Crystal record: InGaAlSb3 (Pmm2)

The starting structure is that of GaSb (F-43m), with 1/3 of the Ga replaced by Al and 1/3 of the Ga replaced by In in one ordered arrangement.

The geometry is from PBEsol (VASP, 450 eV cutoff) under symmetry constraints. Single-point runs followed with the hybrid HSE06 (VASP) and revPBE+SOC (GPAW). Values from the machine-learned potential PET-OMat-S follow a separate relaxation.

Computing times, on virtual CPUs of a shared server
Method | k-points | One run
PBEsol (VASP) | 6×6×2 | not given
revPBE+SOC (GPAW) | 6×6×2 | 5.4 min on 6 CPUs
SCAN (VASP) | 6×6×2 | not given
HSE06 (VASP) | 4×4×1 | not given
PET-OMat-S | n/a | under 1 s on 1 CPU
One run is the wall time to compute the 12-atom cell from scratch, at fixed geometry with those k-points, plus any analysis of its bands, orbitals and charges, which differs between methods.

The crystal is orthorhombic, Pmm2 (No. 25), with a = 4.431 Å, b = 4.434 Å, c = 18.789 Å. Its sites are Al 1d (1/2, 1/2, 0.5061), 1a (0, 0, 0.6674); Ga 1d (1/2, 1/2, 0.1663), 1d (1/2, 1/2, 0.8275); In 1a (0, 0, 0.9968), 1a (0, 0, 0.3357); Sb 1c (1/2, 0, 0.0874), 1b (0, 1/2, 0.2453), 1c (1/2, 0, 0.4264), 1b (0, 1/2, 0.5868), 1c (1/2, 0, 0.7479), 1b (0, 1/2, 0.9064). Al has 4 Sb at 2.67 to 2.69 Å; In has 4 Sb at 2.79 to 2.80 Å; Ga has 4 Sb at 2.67 Å.

At 0 K, PET-OMat-S finds no imaginary vibration in a supercell of 48 atoms.

Property | Method and value
Band gap (eV) | PBEsol gives 0.15, HSE06 gives 0.95, revPBE+SOC gives 0.05
Formation energy (eV/atom) | PBEsol gives −0.087, PET-OMat-S gives −0.121
Volume per atom (Å³) | PBEsol gives 30.76, PET-OMat-S gives 32.17
Bulk modulus (GPa) | PET-OMat-S gives 42

The PBEsol gap is so narrow that the bands may be crossed or inverted.